Relaxed structures from a DFT study of Cu on Ti's site in Pb2ZrTiO6 (R3m)

They can include metastable forms and reference structures, such as a clean host or a free molecule. Learned potentials proposed many of the starting structures, and made any amorphous part.

A periodic cell (CuO36Pb12Ti5Zr6, charge -3), relaxed in r2SCAN:
60
Lattice="5.7339 -6.621 -4.7477 -2.867 8.2762 -4.7477 5.7339 6.621 4.7477" pbc="T T T"
Pb 2.855 1.68 -9.356
O 4.38 2.316 -7.655
Cu 3.267 1.917 -5.469
O 4.321 0.422 -5.3
O 2.489 3.574 -5.31
O 4.337 5.724 -5.265
O 7.153 5.732 -5.338
O 1.501 5.979 -5.274
O 5.734 -1.786 -5.181
Pb 3.112 -1.575 -4.889
Pb 0.183 3.142 -4.899
Pb 5.733 3.363 -4.796
Zr 5.831 -0.027 -3.866
Zr 8.663 4.863 -3.924
Zr 2.834 5.028 -3.826
O 8.489 6.602 -2.965
O 7.15 9.055 -3.006
O 4.268 -0.899 -2.868
O 5.623 1.726 -2.876
O 4.295 4.026 -2.873
O 7.03 4.076 -2.881
O 2.797 6.789 -2.855
O 1.579 9.17 -2.939
O 3.015 -3.257 -2.765
O 7.302 -0.921 -2.845
O 1.33 4.041 -2.829
O 4.263 9.065 -2.733
Pb 5.509 -3.395 -2.457
Pb 8.881 1.558 -2.495
Pb 3.066 1.718 -2.513
Pb -0.256 6.811 -2.502
Pb 6.192 6.902 -2.504
Ti 8.562 -1.671 -1.463
Ti 2.834 -1.648 -1.501
Ti 0.034 3.32 -1.5
Ti 5.78 3.37 -1.526
Ti 2.89 8.215 -1.511
O 3.002 0.022 -0.579
O 4.29 2.509 -0.616
O 9.998 2.465 -0.556
O 1.325 7.497 -0.606
O 2.761 9.922 -0.594
O 8.569 -0.025 -0.548
O 1.402 2.431 -0.543
O 7.087 2.49 -0.543
O 5.644 4.932 -0.488
O 6.946 7.545 -0.473
O 4.361 12.419 -0.494
O 4.105 7.403 -0.397
Pb 5.556 -0.043 -0.109
Pb 3.007 5.026 -0.043
Zr 2.846 1.705 0.801
Zr 8.484 1.7 0.827
Zr 5.812 6.554 0.91
O 2.995 3.416 1.867
O 7.312 5.737 1.925
O 4.195 5.785 1.92
O 5.593 8.337 1.911
O 4.311 10.721 2.025
Pb 5.543 3.185 2.274

A periodic cell (CuO36Pb12Ti5Zr6, charge -1, atomic moments summing to 1.9 μB), relaxed in r2SCAN:
60
Lattice="5.7339 -6.621 -4.7477 -2.867 8.2762 -4.7477 5.7339 6.621 4.7477" pbc="T T T"
O 4.233 2.436 -7.603
Pb 2.873 4.858 -7.145
Cu 2.872 1.659 -6.34
O 5.736 -1.661 -5.3
O 4.332 0.81 -5.287
O 2.867 3.354 -5.292
O 1.425 5.801 -5.29
O 4.307 5.803 -5.296
O 7.175 5.813 -5.311
Pb 2.878 -1.491 -4.813
Pb 5.615 3.236 -4.812
Pb 0.122 3.267 -4.798
Zr 5.74 -0.014 -3.863
Zr 8.603 4.91 -3.891
Zr 2.87 4.98 -3.851
O 4.201 -0.851 -2.853
O 7.277 -0.851 -2.862
O 5.73 1.751 -2.872
O 1.365 4.06 -2.853
O 4.368 4.051 -2.858
O 7.086 4.08 -2.853
O 2.871 6.737 -2.866
O 8.595 6.694 -2.869
O 1.508 9.048 -2.871
O 4.222 9.061 -2.874
O 7.227 9.051 -2.859
Pb 8.612 1.646 -2.433
Pb 2.879 1.678 -2.447
Pb -0.103 6.69 -2.415
Pb 5.86 6.716 -2.43
Ti 2.877 -1.66 -1.498
Ti 8.6 -1.663 -1.491
Ti -0.003 3.316 -1.497
Ti 5.748 3.332 -1.518
Ti 2.867 8.267 -1.503
O 2.854 0.004 -0.561
O 8.61 0.002 -0.562
O 1.425 2.478 -0.558
O 4.308 2.482 -0.557
O 7.158 2.46 -0.567
O 10.046 2.463 -0.561
O 5.732 4.958 -0.561
O 4.285 7.453 -0.55
O 2.866 9.944 -0.585
O 4.291 12.434 -0.56
O 7.148 7.431 -0.539
O 1.448 7.451 -0.549
Pb 5.746 -0.001 -0.029
Pb 2.869 4.991 -0.033
Zr 2.884 1.666 0.851
Zr 8.591 1.7 0.859
Zr 5.738 6.624 0.869
O 2.848 3.413 1.88
O 8.602 3.415 1.901
O 4.223 5.732 1.876
O 7.244 5.735 1.883
O 5.726 8.373 1.88
O 4.381 10.705 1.897
Pb 5.75 3.341 2.324
Pb 5.735 6.605 4.717

A periodic cell (CuO36Pb12Ti5Zr6, charge +1), relaxed in r2SCAN:
60
Lattice="5.7339 -6.621 -4.7477 -2.867 8.2762 -4.7477 5.7339 6.621 4.7477" pbc="T T T"
O 4.209 2.478 -7.545
Cu 2.853 1.632 -6.385
O 4.247 0.858 -5.351
O 5.613 -1.64 -5.298
O 2.909 3.289 -5.327
O 4.337 5.723 -5.287
O 1.445 5.814 -5.29
O 7.215 5.846 -5.31
Pb 2.921 -1.484 -4.858
Pb 5.495 3.187 -4.871
Zr 8.539 4.882 -3.891
Zr 5.797 -0.047 -3.849
Zr 2.826 4.969 -3.849
O 4.127 -0.81 -2.876
O 5.643 1.732 -2.859
O 4.305 4 -2.856
O 8.727 6.739 -2.912
O 4.241 9.04 -2.877
O 7.189 -0.905 -2.788
O 1.313 4.095 -2.829
O 7.051 4.118 -2.767
O 2.95 6.698 -2.846
O 1.524 9 -2.847
O 7.244 8.963 -2.783
Pb 3 1.689 -2.489
Pb -0.133 6.592 -2.479
Pb 5.696 6.71 -2.468
Pb 5.855 -3.401 -2.442
Pb 8.743 1.574 -2.448
Ti 2.918 -1.661 -1.507
Ti 8.629 -1.696 -1.476
Ti 0.025 3.299 -1.482
Ti 5.791 3.313 -1.531
Ti 2.832 8.254 -1.483
O 4.245 2.448 -0.55
O 10.031 2.425 -0.559
O 7.26 7.308 -0.596
O 4.325 7.48 -0.569
O 2.9 9.937 -0.563
O 2.75 -0.018 -0.526
O 8.573 -0.03 -0.534
O 7.115 2.434 -0.5
O 1.389 2.502 -0.5
O 5.588 4.927 -0.531
O 1.436 7.439 -0.517
O 4.315 12.388 -0.529
Pb 0.106 -0.06 -0.124
Pb 2.999 4.911 -0.067
Pb 5.863 0.028 -0.023
Pb 5.689 9.948 -0.044
Zr 2.934 1.634 0.86
Zr 8.647 1.685 0.873
Zr 5.76 6.624 0.859
O 2.853 3.412 1.881
O 8.583 3.37 1.948
O 7.157 5.65 1.915
O 4.17 5.817 1.865
O 5.683 8.362 1.895
O 4.345 10.7 1.885
Pb 5.923 3.351 2.294

A periodic cell (CuO36Pb12Ti5Zr6, charge +1, atomic moments summing to 1.9 μB), relaxed in r2SCAN:
60
Lattice="5.7339 -6.621 -4.7477 -2.867 8.2762 -4.7477 5.7339 6.621 4.7477" pbc="T T T"
O 4.105 2.628 -7.759
Cu 2.914 1.782 -6.514
O 2.844 3.405 -5.377
O 5.741 -1.629 -5.309
O 7.128 5.769 -5.287
O 4.062 0.885 -5.168
O 1.394 5.913 -5.222
O 4.293 5.9 -5.194
O 2.626 0.709 -4.922
Pb 5.865 3.29 -4.818
Pb 2.876 8.142 -4.827
Zr 2.86 4.876 -3.962
Zr 8.61 5.036 -3.851
Zr 5.735 -0.047 -3.822
O 0.202 1.74 -2.945
O 7.101 4.078 -2.898
O 1.277 4.232 -2.872
O 8.634 6.781 -2.892
O 4.138 9.082 -2.86
O 7.212 -0.86 -2.818
O 4.163 -0.8 -2.832
O 5.75 1.772 -2.819
O 4.412 4.211 -2.801
O 2.833 6.701 -2.837
O 1.454 9.03 -2.819
O 7.158 9.048 -2.805
Pb 5.749 -3.487 -2.572
Pb 0.221 6.517 -2.555
Pb 5.524 6.453 -2.594
Pb 2.727 1.528 -2.51
Pb 8.502 1.721 -2.439
Ti 2.882 -1.667 -1.531
Ti 8.56 -1.671 -1.485
Ti -0.027 3.313 -1.518
Ti 5.706 3.3 -1.517
Ti 2.859 8.282 -1.498
O 2.774 0.033 -0.569
O 8.552 0.016 -0.555
O 10.099 2.423 -0.551
O 7.204 2.542 -0.569
O 1.471 2.633 -0.57
O 5.909 5.089 -0.609
O 4.369 7.507 -0.571
O 2.826 9.928 -0.56
O 4.3 12.365 -0.57
O 1.329 7.512 -0.548
O 4.35 2.629 -0.447
Pb 2.697 4.797 -0.121
Pb 8.487 4.837 -0.083
Pb 5.656 9.958 -0.074
Zr 2.917 1.649 0.841
Zr 8.561 1.605 0.886
Zr 5.58 6.532 0.923
O 2.771 3.425 1.902
O 8.601 3.389 1.916
O 7.2 5.738 1.867
O 4.347 10.626 1.871
O 4.194 5.729 1.957
Pb 5.753 3.289 2.324
Pb 5.719 6.622 4.652

A periodic cell (CuO36Pb12Ti5Zr6, charge -2, atomic moments summing to 1 μB), relaxed in r2SCAN:
60
Lattice="5.7339 -6.621 -4.7477 -2.867 8.2762 -4.7477 5.7339 6.621 4.7477" pbc="T T T"
O 4.156 2.498 -7.577
Pb 2.741 4.882 -7.135
Cu 2.914 1.693 -6.274
O 4.405 0.675 -5.279
O 2.611 3.472 -5.265
O 4.346 5.732 -5.281
O 7.171 5.828 -5.324
O 5.769 -1.737 -5.223
O 1.455 5.97 -5.238
Pb 2.918 -1.329 -4.911
Pb 0.243 3.265 -4.844
Pb 5.797 3.313 -4.793
Pb 8.518 8.268 -4.729
Zr 5.741 -0.004 -3.856
Zr 8.683 4.873 -3.919
Zr 2.904 4.987 -3.838
O 8.523 6.623 -2.959
O 7.073 8.957 -2.951
O 7.286 -0.928 -2.869
O 5.9 1.749 -2.88
O 0.184 1.751 -2.879
O 7.019 4.17 -2.913
O 2.938 6.762 -2.852
O 1.386 8.911 -2.88
O 4.097 9.203 -2.87
O 3.036 -3.242 -2.762
O 4.193 -0.804 -2.824
O 4.316 3.95 -2.834
O 1.325 4.188 -2.831
Pb 6.077 6.71 -2.526
Pb 8.555 1.606 -2.43
Pb 2.808 1.699 -2.442
Pb 0.026 6.724 -2.407
Ti 8.566 -1.658 -1.491
Ti 2.855 -1.643 -1.504
Ti -0.025 3.319 -1.493
Ti 5.721 3.344 -1.502
Ti 2.937 8.248 -1.517
O 2.769 0.021 -0.575
O 8.519 0.001 -0.574
O 1.516 2.548 -0.578
O 7.213 2.538 -0.617
O 1.507 7.341 -0.563
O 2.659 9.914 -0.588
O 4.315 12.345 -0.577
O 4.383 2.385 -0.534
O 10.115 2.371 -0.543
O 5.678 4.935 -0.534
O 7.235 7.341 -0.527
O 4.333 7.564 -0.508
Pb 2.801 4.954 -0.054
Pb 5.645 0.015 -0.043
Zr 2.809 1.651 0.874
Zr 8.525 1.749 0.852
Zr 5.733 6.619 0.853
O 2.969 3.404 1.872
O 7.231 5.656 1.861
O 4.231 5.79 1.907
O 4.339 10.62 1.968
Pb 5.653 3.401 2.286

A periodic cell (CuO36Pb12Ti5Zr6, atomic moments summing to 2.8 μB), relaxed in r2SCAN:
60
Lattice="5.7339 -6.621 -4.7477 -2.867 8.2762 -4.7477 5.7339 6.621 4.7477" pbc="T T T"
O 4.229 2.434 -7.608
Pb 2.887 4.866 -7.141
Cu 2.872 1.662 -6.346
O 5.734 -1.649 -5.313
O 4.332 0.828 -5.291
O 2.879 3.354 -5.304
O 1.424 5.791 -5.292
O 4.308 5.794 -5.297
O 7.181 5.815 -5.314
Pb 2.876 -1.502 -4.801
Pb 5.588 3.223 -4.79
Pb 0.114 3.279 -4.773
Zr 5.749 -0.026 -3.86
Zr 8.599 4.914 -3.894
Zr 2.871 4.989 -3.853
O 4.2 -0.857 -2.857
O 7.273 -0.857 -2.856
O 5.728 1.749 -2.873
O 4.362 4.04 -2.862
O 1.362 4.06 -2.862
O 7.073 4.077 -2.864
O 2.871 6.736 -2.862
O 8.594 6.696 -2.871
O 1.51 9.042 -2.873
O 7.227 9.041 -2.859
O 4.223 9.053 -2.881
Pb 8.611 1.627 -2.433
Pb 2.882 1.677 -2.447
Pb -0.099 6.698 -2.398
Pb 5.859 6.741 -2.416
Ti 2.878 -1.66 -1.495
Ti 8.607 -1.666 -1.49
Ti -0.004 3.312 -1.494
Ti 5.75 3.334 -1.516
Ti 2.868 8.27 -1.495
O 2.853 0.001 -0.561
O 8.61 -0.001 -0.563
O 1.425 2.487 -0.559
O 4.305 2.487 -0.558
O 7.157 2.465 -0.569
O 10.043 2.471 -0.561
O 5.731 4.967 -0.572
O 4.291 7.46 -0.552
O 2.874 9.949 -0.59
O 4.291 12.432 -0.56
O 7.155 7.438 -0.542
O 1.443 7.459 -0.547
Pb 5.751 0.011 -0.024
Pb 2.872 4.969 -0.036
Zr 2.887 1.663 0.853
Zr 8.594 1.699 0.859
Zr 5.734 6.622 0.869
O 2.846 3.41 1.882
O 8.594 3.413 1.9
O 4.222 5.733 1.877
O 7.239 5.732 1.882
O 5.722 8.377 1.88
O 4.388 10.706 1.884
Pb 5.76 3.344 2.323
Pb 5.738 6.593 4.717

A periodic cell (CuO36Pb12Ti5Zr6, atomic moments summing to 2.8 μB), relaxed in r2SCAN:
60
Lattice="5.7339 -6.621 -4.7477 -2.867 8.2762 -4.7477 5.7339 6.621 4.7477" pbc="T T T"
O 4.319 2.282 -7.574
O 1.581 2.616 -7.547
Pb 2.912 4.9 -7.123
Cu 2.866 1.681 -6.292
O 5.903 -1.64 -5.258
O 4.231 0.655 -5.256
O 3.126 3.376 -5.258
O 7.073 5.679 -5.256
O 1.33 5.662 -5.241
O 4.22 5.975 -5.231
Pb 2.872 -1.496 -4.784
Pb 0.031 3.313 -4.756
Pb 5.571 3.264 -4.778
Pb -2.853 8.276 -4.741
Zr 5.734 -0.01 -3.817
Zr 8.56 4.941 -3.844
Zr 2.854 5.007 -3.804
O 4.276 -1 -2.81
O 1.579 -0.707 -2.808
O 7.336 -0.694 -2.798
O 5.513 1.767 -2.83
O 1.436 3.934 -2.822
O 7.171 3.928 -2.783
O 4.454 4.244 -2.809
O -1.274 4.302 -2.804
O 8.374 6.718 -2.824
O 2.656 6.752 -2.801
O 4.33 8.892 -2.832
O 1.621 9.249 -2.805
Pb 2.889 1.673 -2.428
Pb 8.59 1.66 -2.407
Pb -0.123 6.63 -2.385
Pb 5.819 6.773 -2.379
Ti 5.737 3.366 -1.463
Ti 2.87 -1.642 -1.44
Ti 8.597 -1.636 -1.432
Ti -0.003 3.317 -1.445
Ti 2.842 8.28 -1.443
O 3.013 0.022 -0.51
O 8.749 0.017 -0.503
O 7.048 2.344 -0.498
O 1.328 2.37 -0.5
O 4.209 2.65 -0.507
O 9.956 2.652 -0.499
O 5.867 4.981 -0.499
O 4.197 7.343 -0.496
O 1.367 7.628 -0.473
O 7.044 7.617 -0.482
O 3.074 9.961 -0.52
O 4.212 12.602 -0.48
Pb 5.779 0.027 -0.002
Pb 2.876 4.976 -0.009
Zr 2.899 1.671 0.909
Zr 8.602 1.727 0.912
Zr 5.726 6.652 0.928
O 2.646 3.415 1.94
O 4.293 5.602 1.933
O 5.501 8.403 1.938
O 8.374 3.42 1.976
Pb 5.76 3.356 2.343

A periodic cell (CuO36Pb12Ti5Zr6, atomic moments summing to 2.8 μB), relaxed in r2SCAN:
60
Lattice="5.7339 -6.621 -4.7477 -2.867 8.2762 -4.7477 5.7339 6.621 4.7477" pbc="T T T"
O 4.289 2.385 -7.615
Pb 2.987 4.856 -7.175
Cu 2.873 1.65 -6.371
O 5.772 -1.648 -5.335
O 4.314 0.786 -5.306
O 3.064 3.341 -5.324
O 1.391 5.692 -5.305
O 7.173 5.761 -5.323
O 4.28 5.878 -5.291
Pb 5.458 3.115 -4.875
Pb 2.91 -1.539 -4.816
Zr 5.794 -0.067 -3.891
Zr 8.511 4.885 -3.928
Zr 2.844 4.984 -3.858
O 4.245 -0.952 -2.885
O 5.544 1.712 -2.876
O 1.407 3.963 -2.86
O 4.388 4.096 -2.878
O 8.652 6.682 -2.897
O 4.355 8.899 -2.91
O 7.287 9.077 -2.896
O 1.634 9.164 -2.862
O 7.305 -0.804 -2.836
O 7.139 3.962 -2.813
O 2.795 6.72 -2.848
Pb 8.68 1.569 -2.486
Pb 2.994 1.676 -2.483
Pb -0.298 6.519 -2.51
Pb 5.758 6.84 -2.451
Ti 2.912 -1.659 -1.502
Ti 8.62 -1.683 -1.51
Ti 0.042 3.283 -1.51
Ti 5.781 3.336 -1.539
Ti 2.825 8.244 -1.509
O 2.954 -0.007 -0.557
O 8.697 -0.003 -0.599
O 4.212 2.577 -0.575
O 9.972 2.58 -0.595
O 4.272 7.372 -0.585
O 7.124 7.476 -0.57
O 3.086 9.945 -0.593
O 4.289 12.504 -0.561
O 1.346 2.4 -0.531
O 7.058 2.351 -0.537
O 5.747 4.919 -0.529
O 1.45 7.578 -0.469
Pb 0.055 -0.045 -0.07
Pb 5.835 0.013 -0.062
Pb 3.019 4.931 -0.091
Pb 5.698 9.964 -0.059
Zr 8.644 1.699 0.819
Zr 5.781 6.644 0.838
Zr 2.941 1.637 0.853
O 4.259 5.679 1.844
O 4.456 10.863 1.828
O 2.747 3.396 1.881
O 8.468 3.396 1.886
O 7.274 5.792 1.885
O 5.543 8.387 1.869
Pb 5.848 3.366 2.272

A periodic cell (CuO36Pb12Ti5Zr6, charge -1, atomic moments summing to 1.9 μB), relaxed in r2SCAN:
60
Lattice="5.7339 -6.621 -4.7477 -2.867 8.2762 -4.7477 5.7339 6.621 4.7477" pbc="T T T"
O 4.231 2.515 -7.616
Pb 3.071 4.786 -7.209
Cu 2.895 1.645 -6.365
O 5.823 -1.641 -5.335
O 4.382 0.849 -5.303
O 2.978 3.331 -5.306
O 4.294 5.818 -5.329
O 7.167 5.823 -5.266
O 1.371 5.756 -5.24
Pb 5.519 3.124 -4.902
Pb 0.062 3.384 -4.82
Zr 5.688 -0.068 -3.883
Zr 8.565 4.893 -3.917
Zr 2.903 5.007 -3.885
O 7.275 -0.814 -2.876
O 5.825 1.72 -2.895
O 1.466 4.011 -2.863
O 4.417 4.031 -2.889
O -1.235 4.186 -2.906
O 8.753 6.69 -2.884
O 4.305 8.985 -2.908
O 7.221 8.989 -2.855
O 4.173 -0.884 -2.841
O 2.923 6.715 -2.847
O 1.572 9.072 -2.85
O 7.188 4.051 -2.743
Pb 8.355 1.586 -2.519
Pb 2.776 1.796 -2.497
Pb -0.164 6.54 -2.5
Pb 5.787 6.879 -2.474
Ti 2.931 -1.652 -1.509
Ti 8.651 -1.668 -1.5
Ti -0.026 3.284 -1.508
Ti 5.729 3.37 -1.533
Ti 2.846 8.271 -1.507
O 8.551 -0.01 -0.573
O 1.43 2.49 -0.561
O 4.28 2.482 -0.591
O 4.341 7.445 -0.582
O 2.983 9.934 -0.563
O 4.274 12.461 -0.565
O 2.78 -0.012 -0.533
O 7.109 2.388 -0.542
O 10.059 2.512 -0.545
O 5.759 4.911 -0.504
O 7.22 7.331 -0.54
O 1.513 7.475 -0.497
Pb 0.138 -0.074 -0.068
Pb 5.891 0.039 -0.061
Pb 2.802 4.963 -0.066
Pb 8.455 5.204 -0.145
Zr 2.972 1.643 0.827
Zr 8.661 1.725 0.829
Zr 5.682 6.661 0.863
O 2.759 3.407 1.865
O 4.219 5.708 1.887
O 7.192 5.707 1.868
O 5.777 8.389 1.889
O 8.488 3.371 1.952
Pb 5.929 3.415 2.257

A periodic cell (CuO36Pb12Ti5Zr6, charge -3), relaxed in r2SCAN:
60
Lattice="5.7339 -6.621 -4.7477 -2.867 8.2762 -4.7477 5.7339 6.621 4.7477" pbc="T T T"
Pb 2.882 1.672 -9.337
O 4.213 2.575 -7.656
Pb 2.968 4.706 -7.277
Cu 3.404 1.916 -5.531
O 6.048 -1.675 -5.283
O 4.328 0.346 -5.342
O 2.637 3.583 -5.328
O 7.052 5.678 -5.302
O 4.215 5.879 -5.34
O 1.298 5.877 -5.148
Pb 0.331 3.251 -4.922
Pb 5.882 3.278 -4.826
Zr 5.701 -0.059 -3.851
Zr 8.69 4.894 -3.893
Zr 2.944 5.046 -3.843
O 8.42 6.638 -2.988
O 7.097 9.112 -2.955
O 7.376 -0.732 -2.9
O 5.769 1.721 -2.897
O 1.447 4.034 -2.883
O 4.449 4.119 -2.884
O 4.211 9.048 -2.853
O 1.532 9.143 -2.868
O 4.233 -0.925 -2.803
O 7.174 3.987 -2.844
O 2.757 6.768 -2.808
O -1.261 4.278 -2.738
Pb 2.733 1.637 -2.454
Pb 8.36 1.583 -2.504
Pb 6.15 6.968 -2.499
Pb -0.003 6.549 -2.436
Ti 2.897 -1.652 -1.485
Ti 8.599 -1.638 -1.485
Ti -0.035 3.293 -1.504
Ti 5.686 3.407 -1.53
Ti 2.885 8.28 -1.49
O 2.88 0.046 -0.563
O 8.567 0.013 -0.563
O 7.082 2.392 -0.609
O 1.444 2.473 -0.592
O 4.28 2.547 -0.602
O 1.35 7.592 -0.553
O 2.833 9.959 -0.58
O 4.198 12.513 -0.575
O 10.035 2.62 -0.481
O 5.793 4.928 -0.484
O 7.001 7.491 -0.462
O 4.147 7.444 -0.419
Pb 2.768 4.924 -0.086
Pb 8.469 5.232 -0.141
Pb 5.745 0.031 -0.019
Zr 2.911 1.666 0.834
Zr 8.521 1.799 0.828
Zr 5.642 6.663 0.9
O 2.719 3.442 1.841
O 7.267 5.875 1.874
O 5.7 8.412 1.936
O 8.461 3.429 1.979
O 4.286 5.618 1.982
Pb 5.733 3.442 2.322

A periodic cell (CuO36Pb12Ti5Zr6, charge -3), relaxed in r2SCAN:
60
Lattice="5.7339 -6.621 -4.7477 -2.867 8.2762 -4.7477 5.7339 6.621 4.7477" pbc="T T T"
Pb 2.848 1.623 -9.395
O 4.345 2.455 -7.727
Pb 2.882 4.434 -7.232
Cu 2.788 1.196 -5.416
O 5.648 -1.634 -5.29
O 4.601 0.935 -5.302
O 1.424 5.8 -5.27
O 7.211 5.801 -5.337
O 3.065 3.448 -5.218
O 4.344 5.97 -5.159
Pb 5.478 3.16 -4.915
Pb 3.017 -1.679 -4.824
Pb 2.84 8.203 -4.791
Zr 5.821 -0.049 -3.865
Zr 8.532 4.883 -3.917
Zr 2.846 4.987 -3.835
O 7.249 9.196 -3.021
O 4.197 -0.82 -2.897
O 8.691 6.632 -2.943
O 2.8 6.773 -2.86
O 1.596 9.154 -2.865
O 7.345 -0.822 -2.832
O 5.544 1.735 -2.849
O 1.36 4.017 -2.843
O 7.136 3.989 -2.808
O 4.392 4.173 -2.813
O 4.351 8.92 -2.836
Pb -0.395 6.798 -2.568
Pb 3.077 1.579 -2.484
Pb 8.737 1.686 -2.472
Pb 5.747 6.873 -2.459
Ti 2.907 -1.67 -1.502
Ti 8.551 -1.657 -1.484
Ti 0.048 3.344 -1.507
Ti 5.765 3.401 -1.539
Ti 2.818 8.253 -1.501
O 3.032 0.027 -0.575
O 8.716 0.056 -0.616
O 7.067 2.42 -0.557
O 4.27 2.612 -0.574
O 9.923 2.64 -0.601
O 6.71 7.718 -0.571
O 3.021 9.935 -0.611
O 4.334 12.452 -0.574
O 1.357 2.509 -0.502
O 5.798 4.974 -0.522
O 4.162 7.284 -0.538
O 1.489 7.518 -0.45
Pb 3.003 5.089 -0.091
Pb 5.718 9.972 -0.067
Zr 2.95 1.746 0.818
Zr 8.525 1.709 0.8
Zr 5.781 6.637 0.917
O 4.26 5.643 1.83
O 4.383 10.75 1.849
O 8.578 3.435 1.882
O 7.266 5.793 1.931
O 5.545 8.369 1.948
O 2.846 3.39 1.977
Pb 5.706 3.44 2.308

A periodic cell (CuO78Pb26Ti12Zr13, charge -3), relaxed in r2SCAN:
130
Lattice="11.4679 -3.3105 4.7477 8.6009 1.6552 -9.4954 2.867 8.2762 9.4954" pbc="T T T"
Pb 8.649 1.68 -9.385
O 10.097 2.381 -7.66
Cu 9.022 1.899 -5.423
O 10.056 0.383 -5.29
O 15.694 0.848 -5.286
O 12.832 0.902 -5.317
O 8.284 3.579 -5.32
O 7.014 0.885 -5.214
Pb 11.476 3.315 -4.79
Zr 17.129 0.073 -3.92
Zr 11.517 -0.037 -3.847
Zr 8.609 5.017 -3.833
O 18.658 -0.839 -3.027
O 11.446 1.747 -2.876
O 10.115 4.083 -2.877
O 12.82 4.069 -2.871
O 15.737 -0.905 -2.813
O 13.076 -0.811 -2.85
O 5.675 1.741 -2.835
O 17.297 1.75 -2.797
O 7.099 4.074 -2.841
Pb 8.629 1.632 -2.416
Pb 14.33 1.645 -2.403
Pb 11.501 6.64 -2.423
Ti 14.385 -1.68 -1.473
Ti 5.772 3.337 -1.503
Ti 11.478 3.272 -1.514
Ti 17.221 3.331 -1.49
O 2.919 0.004 -0.588
O 14.338 0 -0.551
O 12.901 2.45 -0.583
O 4.334 2.475 -0.582
O 7.192 2.458 -0.568
O 10.035 2.489 -0.576
O 15.746 2.534 -0.567
O 11.477 4.938 -0.605
O 17.123 5.016 -0.592
O 10.019 7.412 -0.575
O 12.914 7.403 -0.584
O 8.645 -0.024 -0.538
O 18.649 2.679 -0.501
Pb 17.4 -0.146 -0.11
Pb 5.737 0.015 -0.016
Pb 11.518 -0.025 -0.021
Pb 8.591 4.9 -0.003
Pb 14.424 4.883 -0.023
Zr 8.612 1.618 0.887
Zr 14.393 1.604 0.892
Zr 2.909 1.738 0.858
Zr 11.503 6.502 0.853
Zr 17.174 6.649 0.907
O 4.423 0.802 1.837
O 14.318 3.379 1.848
O 18.716 5.752 1.849
O 11.442 8.266 1.75
O 11.42 -1.547 1.868
O 7.094 0.789 1.894
O 10.175 0.835 1.879
O 12.84 0.75 1.877
O 2.915 3.435 1.919
O 8.595 3.387 1.852
O 20.074 3.463 1.906
O 15.74 5.635 1.906
O 7.261 5.701 1.93
O 9.977 5.681 1.901
O 13.028 5.756 1.946
O 15.861 0.828 1.985
Pb 14.019 8.481 2.234
Pb 8.659 -1.732 2.289
Pb 14.467 -1.674 2.302
Pb 11.486 3.23 2.334
Pb 5.784 3.312 2.323
Pb 17.167 3.329 2.329
Pb 9.1 8.583 2.26
Ti 5.683 -0.006 3.246
Ti 11.488 -0.012 3.258
Ti 8.636 5.003 3.265
Ti 14.356 4.975 3.274
Ti 20.081 4.952 3.271
O 9.999 -0.785 4.144
O 20.008 6.648 4.146
O 12.901 -0.826 4.195
O 11.491 1.641 4.192
O 17.296 1.631 4.244
O 5.699 1.677 4.152
O 10.04 4.035 4.157
O 15.774 3.991 4.165
O 7.213 4.066 4.186
O 12.929 4.075 4.19
O 4.338 4.182 4.186
O 18.604 4.175 4.189
O 8.633 6.524 4.299
O 14.505 6.46 4.341
Pb 8.623 1.782 4.679
Pb 14.367 1.773 4.724
Pb 5.762 6.627 4.729
Pb 17.209 6.585 4.734
Pb 11.498 6.734 4.709
Zr 5.735 3.303 5.618
Zr 11.486 3.326 5.648
Zr 8.614 8.254 5.634
Zr 17.262 3.313 5.667
O 7.239 2.387 6.595
O 9.914 2.494 6.616
O 13.011 2.462 6.647
O 15.696 2.476 6.63
O 5.762 5.041 6.633
O 17.11 5.08 6.627
O 4.385 7.367 6.622
O 11.455 5.053 6.661
O 7.063 7.369 6.651
O 10.158 7.435 6.659
O 12.866 7.355 6.685
Pb 11.341 -0.18 7.03
Pb 14.396 4.938 7.07
Pb 8.615 4.975 7.072
Ti 14.319 1.642 8.018
Ti 5.75 6.622 8.014
Ti 11.491 6.598 8.014
O 14.343 3.319 8.947
O 10.024 5.781 8.933
O 15.717 5.827 8.928
O 12.949 0.819 8.984
O 18.519 5.739 9.05
O 7.17 5.802 8.957
O 12.871 5.758 8.975
Pb 11.432 3.337 9.466
Zr 14.348 4.958 10.385
O 12.805 4.129 11.397
O 8.626 6.729 11.394
